Computed properties of Mn2Mo2Fe (P4/m)

Mn2Mo2Fe was modelled from Mo4Cr (I4/m) by replacing Cr by Fe, then making a 1 + 1 superlattice of Mo and Mn (001) planes.

How was it computed?
We optimised the atoms and lattice with plane-wave PBEsol in VASP, keeping the symmetry. We then ran rMS-RPBEl (VASP) on the result. For comparison we relaxed it with the machine-learned potential SevenNet-l3i5.

Computing times, on virtual CPUs of a shared Intel Xeon server
Method | k-points | One run
PBEsol (VASP) | 10×5×5 | not given
r2SCAN (VASP) | 10×5×5 | not given
rMS-RPBEl (VASP) | 10×5×5 | not given
SevenNet-l3i5 | n/a | under 1 s on 1 CPU
PBEsol+DMFT (w2dynamics) | 12×6×6 | 14 min on 16 CPUs
One run is the wall time to compute the 10-atom cell from scratch, at fixed geometry with those k-points, plus any analysis of its bands, orbitals and charges, which differs between methods. DMFT's k-points and times are for primitive cells, which can have fewer atoms, and one run covers its bands and all the iterations of its loop.

The formation energy's elemental references include antiferromagnetic fcc Mn. rMS-RPBEl is a regularised meta-GGA “made simple”, meant for molecules on metals. Bulk Mn2Mo2Fe (1 + 1 superlattice) was computed with parallel spins. At its relaxed geometry under PBEsol, one antiparallel start ends about 115 meV per magnetic atom higher, and no other order was tried.

Where are the atoms?
The crystal is tetragonal (P4/m). Its primitive cell in extended XYZ format, in Å:
10
Lattice="0 0 2.9932 6.4946 0 0 0 6.4946 0" pbc="T T T"
Fe 0 0 0
Fe 3.247 3.247 1.497
Mn 5.165 3.893 0
Mn 1.33 2.601 0
Mn 2.601 5.165 0
Mn 3.893 1.33 0
Mo 1.974 0.685 1.497
Mo 4.521 5.81 1.497
Mo 5.81 1.974 1.497
Mo 0.685 4.521 1.497

What does the calculation predict?
Formation energy (eV/atom): PBEsol gives 0.113, SevenNet-l3i5 gives 0.039
Spin moment per atom (μB): PBEsol gives 0.75, rMS-RPBEl gives 0.76
Volume per atom (Å³): PBEsol gives 12.63, SevenNet-l3i5 gives 12.72
Bulk modulus (GPa): SevenNet-l3i5 gives 220

It has no band gap in PBEsol, and the states at the Fermi level are mainly Mn d and Mo d. Dynamical mean-field theory (PBEsol+DMFT in w2dynamics; U = 6.6 eV and J = 0.82 eV on Fe d; U = 6 eV and J = 0.76 eV on Mn d; U = 3.2 eV and J = 0.53 eV on Mo d) describes the paramagnet at 600 K. Such results depend on U and J. The paramagnet is a bad metal, in which d electrons of Fe scatter too strongly to form quasiparticles, so it has no mass enhancement. It has unscreened d moments of up to 2.1 μB.

What is known of its stability?
At 0 K, SevenNet-l3i5 finds no imaginary vibration in a supercell of 20 atoms. In PBEsol it is unstable against its elements.